Monoclinic Zn7CdS2Se2Te4 from first principles

Zn7CdS2Se2Te4 was built from Cd4SSeTe2 (R3m; itself made from Cd4SeTe3 by substitution) by replacing 87.5% of the Cd by Zn in an ordered pattern.

Method
Structure relaxed by PBEsol in the program VASP. Also run on that structure: the hybrid HSE03 (VASP).

Computing times, on virtual CPUs of a shared server
Method | k-points | One run
PBEsol (VASP) | 5×3×2 | 4.1 min on 2 CPUs
HSE03 (VASP) | 3×2×1 | 6 min on 4 CPUs
One run is the wall time to compute the 16-atom cell from scratch, at fixed geometry with those k-points, plus any analysis of its bands, orbitals and charges, which differs between methods.

Spin-orbit coupling is left out of the properties listed below, though the crystal holds Te. The formation energy's elemental references include the S8 molecule.

Structure
Monoclinic, Pm (No. 6), with a = 7.171 Å, b = 4.142 Å, c = 13.695 Å, β = 100.1°
S 1a (0.190, 0, 0.5677), 1b (0.686, 1/2, 0.5580)
Se 1a (0.954, 0, 0.8090), 1b (0.417, 1/2, 0.8037)
Zn 1a (0.000, 0, 0.9885), 1b (0.492, 1/2, 0.9845), 1a (0.247, 0, 0.7408), 1b (0.007, 1/2, 0.5191), 1a (0.505, 0, 0.5171), 1a (0.751, 0, 0.2503), 1b (0.251, 1/2, 0.2529)
Cd 1b (0.745, 1/2, 0.7451)
Te 1b (0.941, 1/2, 0.3236), 1a (0.442, 0, 0.3229), 1a (0.685, 0, 0.0559), 1b (0.188, 1/2, 0.0606)

Stability
At 0 K, the machine-learned potential PET-OMat-S finds no imaginary vibration in a supercell of 32 atoms. Its PBEsol energy of mixing from Cd4SSeTe2 and Zn4SSeTe2 in the R3m structure is +7 meV/atom.

Properties
Property | Method and value
Band gap (eV) | PBEsol gives 0.37, HSE03 gives 1.19
Formation energy (eV/atom) | PBEsol gives −0.499
Volume per atom (Å³) | PBEsol gives 25.03

In PBEsol the gap is direct in this ordered cell; the valence edge is mainly Te p.